Relaxed structures: BaPdGeSi2

In BaPdGeSi2, every Ge atom was replaced by Al, Ga or Sn. Each began in the structure of BaPdGeSi2, and the atoms and the lattice relaxed within its symmetry.

BaPdGeSi2 (I4mm), relaxed in WC (GPAW):
{"group": "I4mm", "cell": {"a": 4.435, "c": 10.268}, "sites": [["Ba", "2a", 0, 0, 0.9988], ["Ge", "2a", 0, 0, 0.3937], ["Pd", "2a", 0, 0, 0.6513], ["Si", "4b", 0, 0.5, 0.2522]]}

BaPdGeSi2 (I4mm), relaxed in LAK (VASP):
{"group": "I4mm", "cell": {"a": 4.49, "c": 10.62}, "sites": [["Ba", "2a", 0, 0, 0.0001], ["Ge", "2a", 0, 0, 0.3861], ["Pd", "2a", 0, 0, 0.6548], ["Si", "4b", 0, 0.5, 0.2536]]}

BaPdGeSi2 (I4mm), relaxed in mBEEF (VASP):
{"group": "I4mm", "cell": {"a": 4.424, "c": 10.37}, "sites": [["Ba", "2a", 0, 0, 0.9994], ["Ge", "2a", 0, 0, 0.3901], ["Pd", "2a", 0, 0, 0.6531], ["Si", "4b", 0, 0.5, 0.2528]]}

BaPdGeSi2 (I4mm), relaxed in HSE06 (our DFT code):
{"group": "I4mm", "cell": {"a": 4.437, "c": 10.36}, "sites": [["Ba", "2a", 0, 0, 0.999], ["Ge", "2a", 0, 0, 0.3923], ["Pd", "2a", 0, 0, 0.6524], ["Si", "4b", 0, 0.5, 0.2523]]}

BaPdAlSi2 (I4mm), relaxed in PBEsol (our DFT code):
{"group": "I4mm", "cell": {"a": 4.424, "c": 10.287}, "sites": [["Al", "2a", 0, 0, 0.3944], ["Ba", "2a", 0, 0, 0.0017], ["Pd", "2a", 0, 0, 0.6488], ["Si", "4b", 0, 0.5, 0.2517]]}

BaPdAlSi2 (I4mm), relaxed in WC (GPAW):
{"group": "I4mm", "cell": {"a": 4.444, "c": 10.313}, "sites": [["Al", "2a", 0, 0, 0.3939], ["Ba", "2a", 0, 0, 0.0021], ["Pd", "2a", 0, 0, 0.6488], ["Si", "4b", 0, 0.5, 0.2517]]}

BaPdAlSi2 (I4mm), relaxed in LAK (VASP):
{"group": "I4mm", "cell": {"a": 4.492, "c": 10.605}, "sites": [["Al", "2a", 0, 0, 0.3848], ["Ba", "2a", 0, 0, 0.004], ["Pd", "2a", 0, 0, 0.6508], ["Si", "4b", 0, 0.5, 0.2543]]}

BaPdAlSi2 (I4mm), relaxed in mBEEF (VASP):
{"group": "I4mm", "cell": {"a": 4.438, "c": 10.413}, "sites": [["Al", "2a", 0, 0, 0.3891], ["Ba", "2a", 0, 0, 0.0028], ["Pd", "2a", 0, 0, 0.6509], ["Si", "4b", 0, 0.5, 0.2527]]}

BaPdAlSi2 (I4mm), relaxed in HSE06 (our DFT code):
{"group": "I4mm", "cell": {"a": 4.444, "c": 10.424}, "sites": [["Al", "2a", 0, 0, 0.3922], ["Ba", "2a", 0, 0, 0.0019], ["Pd", "2a", 0, 0, 0.6508], ["Si", "4b", 0, 0.5, 0.2516]]}

BaPdAlSi2 (I4mm), relaxed in rev-vdW-DF2 (CP2K):
{"group": "I4mm", "cell": {"a": 4.493, "c": 10.391}, "sites": [["Al", "2a", 0, 0, 0.3917], ["Ba", "2a", 0, 0, 0.003], ["Pd", "2a", 0, 0, 0.6487], ["Si", "4b", 0, 0.5, 0.2524]]}

BaPdGaSi2 (I4mm), relaxed in PBEsol (our DFT code):
{"group": "I4mm", "cell": {"a": 4.399, "c": 10.354}, "sites": [["Ba", "2a", 0, 0, 0.9995], ["Ga", "2a", 0, 0, 0.395], ["Pd", "2a", 0, 0, 0.6503], ["Si", "4b", 0, 0.5, 0.2517]]}

BaPdGaSi2 (I4mm), relaxed in WC (GPAW):
{"group": "I4mm", "cell": {"a": 4.423, "c": 10.394}, "sites": [["Ba", "2a", 0, 0, 0.9993], ["Ga", "2a", 0, 0, 0.3963], ["Pd", "2a", 0, 0, 0.6506], ["Si", "4b", 0, 0.5, 0.251]]}

BaPdGaSi2 (I4mm), relaxed in LAK (VASP):
{"group": "I4mm", "cell": {"a": 4.48, "c": 10.727}, "sites": [["Ba", "2a", 0, 0, 0.001], ["Ga", "2a", 0, 0, 0.388], ["Pd", "2a", 0, 0, 0.6537], ["Si", "4b", 0, 0.5, 0.2528]]}

BaPdGaSi2 (I4mm), relaxed in mBEEF (VASP):
{"group": "I4mm", "cell": {"a": 4.415, "c": 10.483}, "sites": [["Ba", "2a", 0, 0, 0.9991], ["Ga", "2a", 0, 0, 0.3942], ["Pd", "2a", 0, 0, 0.6522], ["Si", "4b", 0, 0.5, 0.2514]]}

BaPdGaSi2 (I4mm), relaxed in HSE06 (our DFT code):
{"group": "I4mm", "cell": {"a": 4.422, "c": 10.54}, "sites": [["Ba", "2a", 0, 0, 0.9995], ["Ga", "2a", 0, 0, 0.3935], ["Pd", "2a", 0, 0, 0.6526], ["Si", "4b", 0, 0.5, 0.2513]]}

BaPdGaSi2 (I4mm), relaxed in rev-vdW-DF2 (CP2K):
{"group": "I4mm", "cell": {"a": 4.476, "c": 10.492}, "sites": [["Ba", "2a", 0, 0, 0.0001], ["Ga", "2a", 0, 0, 0.394], ["Pd", "2a", 0, 0, 0.6514], ["Si", "4b", 0, 0.5, 0.2514]]}

BaPdSnSi2 (I4mm), relaxed in WC (GPAW):
{"group": "I4mm", "cell": {"a": 4.585, "c": 10.462}, "sites": [["Ba", "2a", 0, 0, 0.0015], ["Pd", "2a", 0, 0, 0.6587], ["Si", "4b", 0, 0.5, 0.246], ["Sn", "2a", 0, 0, 0.396]]}

BaPdSnSi2 (I4mm), relaxed in LAK (VASP):
{"group": "I4mm", "cell": {"a": 4.677, "c": 10.737}, "sites": [["Ba", "2a", 0, 0, 0.0042], ["Pd", "2a", 0, 0, 0.6612], ["Si", "4b", 0, 0.5, 0.2469], ["Sn", "2a", 0, 0, 0.389]]}

BaPdSnSi2 (I4mm), relaxed in mBEEF (VASP):
{"group": "I4mm", "cell": {"a": 4.584, "c": 10.548}, "sites": [["Ba", "2a", 0, 0, 0.0019], ["Pd", "2a", 0, 0, 0.6592], ["Si", "4b", 0, 0.5, 0.2466], ["Sn", "2a", 0, 0, 0.3939]]}

BaPdSnSi2 (I4mm), relaxed in rev-vdW-DF2 (CP2K):
{"group": "I4mm", "cell": {"a": 4.66, "c": 10.617}, "sites": [["Ba", "2a", 0, 0, 0.0023], ["Pd", "2a", 0, 0, 0.6608], ["Si", "4b", 0, 0.5, 0.2451], ["Sn", "2a", 0, 0, 0.3949]]}

BaPdSnSi2 (I4mm), held on the lattice of BaPdGeSi2, relaxed in r2SCAN (our DFT code):
{"group": "I4mm", "cell": {"a": 4.452, "c": 10.414}, "sites": [["Ba", "2a", 0, 0, 0.0019], ["Pd", "2a", 0, 0, 0.6558], ["Si", "4b", 0, 0.5, 0.247], ["Sn", "2a", 0, 0, 0.3965]]}

BaPdSnSi2 (I4mm), held on the lattice of BaPdGeSi2, relaxed in PBEsol (our DFT code):
{"group": "I4mm", "cell": {"a": 4.414, "c": 10.231}, "sites": [["Ba", "2a", 0, 0, 0.001], ["Pd", "2a", 0, 0, 0.6557], ["Si", "4b", 0, 0.5, 0.2467], ["Sn", "2a", 0, 0, 0.3981]]}

BaPdSnSi2 (I4mm), held on the lattice of BaPdGeSi2, relaxed in WC (GPAW):
{"group": "I4mm", "cell": {"a": 4.435, "c": 10.269}, "sites": [["Ba", "2a", 0, 0, 0.0013], ["Pd", "2a", 0, 0, 0.6557], ["Si", "4b", 0, 0.5, 0.2467], ["Sn", "2a", 0, 0, 0.3977]]}

BaPdSnSi2 (I4mm), held on the lattice of BaPdGeSi2, relaxed in LAK (VASP):
{"group": "I4mm", "cell": {"a": 4.489, "c": 10.621}, "sites": [["Ba", "2a", 0, 0, 0.0036], ["Pd", "2a", 0, 0, 0.656], ["Si", "4b", 0, 0.5, 0.2476], ["Sn", "2a", 0, 0, 0.3934]]}

BaPdSnSi2 (I4mm), held on the lattice of BaPdGeSi2, relaxed in mBEEF (VASP):
{"group": "I4mm", "cell": {"a": 4.424, "c": 10.371}, "sites": [["Ba", "2a", 0, 0, 0.0017], ["Pd", "2a", 0, 0, 0.6555], ["Si", "4b", 0, 0.5, 0.2472], ["Sn", "2a", 0, 0, 0.3965]]}

BaPdSnSi2 (I4mm), held on the lattice of BaPdGeSi2, relaxed in HSE06 (our DFT code):
{"group": "I4mm", "cell": {"a": 4.436, "c": 10.365}, "sites": [["Ba", "2a", 0, 0, 0.0015], ["Pd", "2a", 0, 0, 0.656], ["Si", "4b", 0, 0.5, 0.2464], ["Sn", "2a", 0, 0, 0.398]]}

BaPdSnSi2 (I4mm), held on the lattice of BaPdGeSi2, relaxed in rev-vdW-DF2 (CP2K):
{"group": "I4mm", "cell": {"a": 4.502, "c": 10.398}, "sites": [["Ba", "2a", 0, 0, 0.0021], ["Pd", "2a", 0, 0, 0.6574], ["Si", "4b", 0, 0.5, 0.246], ["Sn", "2a", 0, 0, 0.3967]]}
